Relaxed structures: TaPd3

Films of TaPd3 were cut with (0001), (10-10) or (10-11) faces. Each has the bulk's composition, and bare surfaces. Indices refer to the conventional cell of the ordered crystal (P63/mmc). On the hexagonal axes of the simpler crystal in which Pd and Ta aren't told apart, (0001) is of the type {0001}, (10-10) is of the type {10-10} and (10-11) is of the type {10-12}. The in-plane lattice was held at the bulk's, and all atoms relaxed.

TaPd3 (P63/mmc), relaxed in r2SCAN+SOC:
{"group": "P6_3/mmc", "cell": {"a": 5.507, "c": 4.635}, "sites": [["Pd", "6h", 0.1682, 0.3364, 0.25], ["Ta", "2d", "1/3", "2/3", 0.75]]}

The (0001) surface of TaPd3 (P63/mmc), 11.5 Å film, relaxed in r2SCAN:
20
Lattice="5.5043 0 0 -2.7522 4.7669 0 0 0 22.2145" pbc="T T F"
Pd 1.397 0.807 6.471
Pd 4.107 0.807 6.471
Pd 2.752 3.153 6.471
Ta 0 3.178 6.673
Ta 2.752 1.589 8.687
Pd 0 1.6 8.801
Pd -1.367 3.967 8.801
Pd 1.367 3.967 8.801
Pd 1.399 0.808 11.107
Pd 4.105 0.808 11.107
Ta 0 3.178 11.107
Pd 2.752 3.151 11.107
Pd 0 1.6 13.413
Pd -1.367 3.967 13.413
Pd 1.367 3.967 13.413
Ta 2.752 1.589 13.527
Ta 0 3.178 15.541
Pd 1.397 0.807 15.744
Pd 4.107 0.807 15.744
Pd 2.752 3.153 15.744

The (0001) surface of TaPd3 (P63/mmc), 11.5 Å film, relaxed in PBEsol:
20
Lattice="5.4773 0 0 -2.7386 4.7435 0 0 0 22.2145" pbc="T T F"
Pd 1.389 0.802 6.513
Pd 4.089 0.802 6.513
Pd 2.739 3.14 6.513
Ta 0 3.162 6.686
Ta 2.739 1.581 8.712
Pd 0 1.59 8.82
Pd -1.361 3.948 8.82
Pd 1.361 3.948 8.82
Pd 1.39 0.802 11.107
Pd 4.088 0.802 11.107
Pd 2.739 3.139 11.107
Ta 0 3.162 11.107
Pd 0 1.59 13.395
Pd -1.361 3.948 13.395
Pd 1.361 3.948 13.395
Ta 2.739 1.581 13.502
Ta 0 3.162 15.528
Pd 1.389 0.802 15.701
Pd 4.089 0.802 15.701
Pd 2.739 3.14 15.701

The (0001) surface of TaPd3 (P63/mmc), 11.5 Å film, relaxed in r2SCAN+SOC:
20
Lattice="5.5067 0 0 -2.7533 4.7689 0 0 0 22.2145" pbc="T T F"
Pd 1.398 0.807 6.478
Pd 4.109 0.807 6.478
Pd 2.753 3.155 6.478
Ta 0 3.179 6.674
Ta 2.753 1.59 8.691
Pd 0 1.6 8.806
Pd -1.368 3.969 8.806
Pd 1.368 3.969 8.806
Pd 1.399 0.808 11.107
Pd 4.107 0.808 11.107
Ta 0 3.179 11.107
Pd 2.753 3.153 11.107
Pd 0 1.6 13.409
Pd -1.368 3.969 13.409
Pd 1.368 3.969 13.409
Ta 2.753 1.59 13.524
Ta 0 3.179 15.54
Pd 1.398 0.807 15.737
Pd 4.109 0.807 15.737
Pd 2.753 3.155 15.737

The (10-10) surface of TaPd3 (P63/mmc), 14.2 Å film, relaxed in r2SCAN:
24
Lattice="5.5043 0 0 0 4.6396 0 0 0 25.6351" pbc="T T F"
Pd 1.395 3.48 6.488
Pd 4.109 3.48 6.488
Pd 0 1.16 7.202
Ta 2.752 1.16 7.353
Ta 0 3.48 8.705
Pd 2.752 3.48 8.88
Pd 1.358 1.16 9.625
Pd 4.146 1.16 9.625
Pd 1.356 3.48 11.237
Pd 4.149 3.48 11.237
Pd 2.752 1.16 12.031
Ta 0 1.16 12.073
Pd 0 3.48 13.604
Ta 2.752 3.48 13.562
Pd 1.397 1.16 14.398
Pd 4.108 1.16 14.398
Pd 1.394 3.48 16.01
Pd 4.11 3.48 16.01
Pd 0 1.16 16.755
Ta 2.752 1.16 16.931
Ta 0 3.48 18.282
Pd 2.752 3.48 18.433
Pd 1.357 1.16 19.147
Pd 4.147 1.16 19.147

The (10-10) surface of TaPd3 (P63/mmc), 14.2 Å film, relaxed in PBEsol:
24
Lattice="5.4773 0 0 0 4.6061 0 0 0 25.6351" pbc="T T F"
Pd 1.386 3.455 6.527
Pd 4.091 3.455 6.527
Pd 0 1.152 7.233
Ta 2.739 1.152 7.362
Ta 0 3.455 8.743
Pd 2.739 3.455 8.905
Pd 1.354 1.152 9.642
Pd 4.123 1.152 9.642
Pd 1.351 3.455 11.245
Pd 4.126 3.455 11.245
Pd 2.739 1.152 12.034
Ta 0 1.152 12.064
Pd 0 3.455 13.602
Ta 2.739 3.455 13.571
Pd 1.388 1.152 14.39
Pd 4.09 1.152 14.39
Pd 1.384 3.455 15.993
Pd 4.093 3.455 15.993
Pd 0 1.152 16.73
Ta 2.739 1.152 16.892
Ta 0 3.455 18.273
Pd 2.739 3.455 18.402
Pd 1.352 1.152 19.108
Pd 4.125 1.152 19.108

The (10-10) surface of TaPd3 (P63/mmc), 14.2 Å film, relaxed in r2SCAN+SOC:
24
Lattice="5.5067 0 0 0 4.6345 0 0 0 25.6351" pbc="T T F"
Pd 1.395 3.476 6.487
Pd 4.111 3.476 6.487
Pd 0 1.159 7.2
Ta 2.753 1.159 7.348
Ta 0 3.476 8.706
Pd 2.753 3.476 8.878
Pd 1.358 1.159 9.624
Pd 4.149 1.159 9.624
Pd 1.356 3.476 11.236
Pd 4.15 3.476 11.236
Pd 2.753 1.159 12.031
Ta 0 1.159 12.07
Pd 0 3.476 13.604
Ta 2.753 3.476 13.565
Pd 1.397 1.159 14.399
Pd 4.11 1.159 14.399
Pd 1.395 3.476 16.011
Pd 4.111 3.476 16.011
Pd 0 1.159 16.757
Ta 2.753 1.159 16.929
Ta 0 3.476 18.287
Pd 2.753 3.476 18.435
Pd 1.358 1.159 19.148
Pd 4.149 1.159 19.148

The (10-11) surface of TaPd3 (P63/mmc), 13.2 Å film, relaxed in r2SCAN:
32
Lattice="5.5043 0 0 -2.7522 6.652 0 0 0 25.6684" pbc="T T F"
Pd 0 1.875 6.526
Ta 2.752 1.823 6.863
Pd -1.379 6.378 7.582
Pd 1.379 6.378 7.582
Pd -1.377 3.645 8.089
Pd 1.377 3.645 8.089
Ta 0 1.446 9.114
Pd 2.752 1.487 9.324
Ta 0 5.347 9.784
Pd 2.752 5.375 9.778
Pd 1.354 3.199 10.917
Pd 4.15 3.199 10.917
Pd 1.356 0.421 11.451
Pd 4.148 0.421 11.451
Pd 0 4.904 12.542
Ta 2.752 4.876 12.558
Pd 2.752 2.134 13.126
Ta 0 2.162 13.111
Pd -1.396 6.618 14.217
Pd 1.396 6.618 14.217
Pd -1.398 3.84 14.752
Pd 1.398 3.84 14.752
Pd 0 1.663 15.89
Ta 2.752 1.691 15.884
Pd 0 5.552 16.344
Ta 2.752 5.593 16.554
Pd -1.375 3.393 17.579
Pd 1.375 3.393 17.579
Pd 1.373 0.66 18.086
Pd 4.131 0.66 18.086
Ta 0 5.216 18.805
Pd 2.752 5.164 19.142

The (10-11) surface of TaPd3 (P63/mmc), 13.2 Å film, relaxed in PBEsol:
32
Lattice="5.4773 0 0 -2.7386 6.6119 0 0 0 25.6684" pbc="T T F"
Pd 0 1.852 6.571
Ta 2.739 1.802 6.88
Pd -1.373 6.331 7.621
Pd 1.373 6.331 7.621
Pd -1.372 3.616 8.119
Pd 1.372 3.616 8.119
Ta 0 1.438 9.151
Pd 2.739 1.473 9.342
Ta 0 5.308 9.797
Pd 2.739 5.333 9.8
Pd 1.349 3.173 10.929
Pd 4.128 3.173 10.929
Pd 1.352 0.416 11.46
Pd 4.125 0.416 11.46
Pd 0 4.875 12.545
Ta 2.739 4.851 12.56
Ta 0 2.145 13.109
Pd 2.739 2.121 13.123
Pd -1.386 6.58 14.209
Pd 1.386 6.58 14.209
Pd -1.39 3.823 14.74
Pd 1.39 3.823 14.74
Pd 0 1.663 15.869
Ta 2.739 1.688 15.872
Pd 0 5.523 16.327
Ta 2.739 5.558 16.517
Pd -1.367 3.381 17.549
Pd 1.367 3.381 17.549
Pd 1.366 0.665 18.047
Pd 4.112 0.665 18.047
Ta 0 5.195 18.788
Pd 2.739 5.144 19.098

The (10-11) surface of TaPd3 (P63/mmc), 13.2 Å film, relaxed in r2SCAN+SOC:
32
Lattice="5.5067 0 0 -2.7533 6.6499 0 0 0 25.6684" pbc="T T F"
Pd 0 1.868 6.528
Ta 2.753 1.815 6.861
Pd -1.379 6.369 7.586
Pd 1.379 6.369 7.586
Pd -1.377 3.636 8.092
Pd 1.377 3.636 8.092
Ta 0 1.44 9.116
Pd 2.753 1.48 9.326
Ta 0 5.342 9.784
Pd 2.753 5.367 9.781
Pd 1.355 3.194 10.918
Pd 4.152 3.194 10.918
Pd 1.357 0.418 11.451
Pd 4.15 0.418 11.451
Pd 0 4.902 12.543
Ta 2.753 4.875 12.557
Pd 2.753 2.134 13.125
Ta 0 2.161 13.111
Pd -1.397 6.619 14.217
Pd 1.397 6.619 14.217
Pd -1.399 3.843 14.75
Pd 1.399 3.843 14.75
Pd 0 1.669 15.888
Ta 2.753 1.694 15.884
Pd 0 5.556 16.343
Ta 2.753 5.596 16.552
Pd -1.376 3.4 17.576
Pd 1.376 3.4 17.576
Pd 1.374 0.667 18.083
Pd 4.132 0.667 18.083
Ta 0 5.221 18.807
Pd 2.753 5.168 19.141
